Relaxed structures: ZrCo4Au

One point defect at a time was put into ZrCo4Au: Zr vacancy; Au vacancy; Co-on-Au antisite. The perfect cell has 24 atoms. Its lattice was held, and the atoms relaxed.

A neutral Zr vacancy in ZrCo4Au (F-43m), 24-atom cell, spin-polarized, relaxed in r2SCAN:
{"group": "P-43m", "cell": {"a": 6.857}, "sites": [["Au", "4e", 0.2457, 0.2457, 0.7543], ["Co", "4e", 0.3773, 0.3773, 0.3773], ["Co", "12i", 0.1237, 0.1237, 0.3706], ["Zr", "3c", 0, 0.5, 0.5]]}

A neutral Zr vacancy in ZrCo4Au (F-43m), 24-atom cell, spin-polarized, relaxed in PBEsol:
{"group": "P-43m", "cell": {"a": 6.764}, "sites": [["Au", "4e", 0.2444, 0.2444, 0.7556], ["Co", "4e", 0.3761, 0.3761, 0.3761], ["Co", "12i", 0.1244, 0.1244, 0.3734], ["Zr", "3c", 0, 0.5, 0.5]]}

A neutral Zr vacancy in ZrCo4Au (F-43m), 24-atom cell, spin-polarized, relaxed in r2SCAN+rVV10:
{"group": "P-43m", "cell": {"a": 6.833}, "sites": [["Au", "4e", 0.2458, 0.2458, 0.7542], ["Co", "4e", 0.3773, 0.3773, 0.3773], ["Co", "12i", 0.1235, 0.1235, 0.3704], ["Zr", "3c", 0, 0.5, 0.5]]}

A neutral Au vacancy in ZrCo4Au (F-43m), 24-atom cell, spin-polarized, relaxed in r2SCAN:
{"group": "P-43m", "cell": {"a": 6.857}, "sites": [["Au", "3d", 0, 0, 0.5], ["Co", "4e", 0.1237, 0.1237, 0.1237], ["Co", "12i", 0.1243, 0.3752, 0.3752], ["Zr", "4e", 0.2533, 0.2533, 0.7467]]}

A neutral Au vacancy in ZrCo4Au (F-43m), 24-atom cell, spin-polarized, relaxed in PBEsol:
{"group": "P-43m", "cell": {"a": 6.764}, "sites": [["Au", "3d", 0, 0, 0.5], ["Co", "4e", 0.1252, 0.1252, 0.1252], ["Co", "12i", 0.1256, 0.3747, 0.3747], ["Zr", "4e", 0.2565, 0.2565, 0.7435]]}

A neutral Au vacancy in ZrCo4Au (F-43m), 24-atom cell, spin-polarized, relaxed in r2SCAN+rVV10:
{"group": "P-43m", "cell": {"a": 6.833}, "sites": [["Au", "3d", 0, 0, 0.5], ["Co", "4e", 0.1237, 0.1237, 0.1237], ["Co", "12i", 0.1245, 0.3752, 0.3752], ["Zr", "4e", 0.2535, 0.2535, 0.7465]]}

A neutral Co-on-Au antisite in ZrCo4Au (F-43m), 24-atom cell, spin-polarized, relaxed in r2SCAN:
{"group": "P-43m", "cell": {"a": 6.857}, "sites": [["Au", "3d", 0, 0, 0.5], ["Co", "1b", 0.5, 0.5, 0.5], ["Co", "4e", 0.1239, 0.1239, 0.1239], ["Co", "12i", 0.1298, 0.3773, 0.3773], ["Zr", "4e", 0.2494, 0.2494, 0.7506]]}

A neutral Co-on-Au antisite in ZrCo4Au (F-43m), 24-atom cell, spin-polarized, relaxed in PBEsol:
{"group": "P-43m", "cell": {"a": 6.764}, "sites": [["Au", "3d", 0, 0, 0.5], ["Co", "1b", 0.5, 0.5, 0.5], ["Co", "4e", 0.1265, 0.1265, 0.1265], ["Co", "12i", 0.1302, 0.3766, 0.3766], ["Zr", "4e", 0.2525, 0.2525, 0.7475]]}

A neutral Co-on-Au antisite in ZrCo4Au (F-43m), 24-atom cell, spin-polarized, relaxed in r2SCAN+rVV10:
{"group": "P-43m", "cell": {"a": 6.833}, "sites": [["Au", "3d", 0, 0, 0.5], ["Co", "1b", 0.5, 0.5, 0.5], ["Co", "4e", 0.124, 0.124, 0.124], ["Co", "12i", 0.1298, 0.3772, 0.3772], ["Zr", "4e", 0.2494, 0.2494, 0.7506]]}
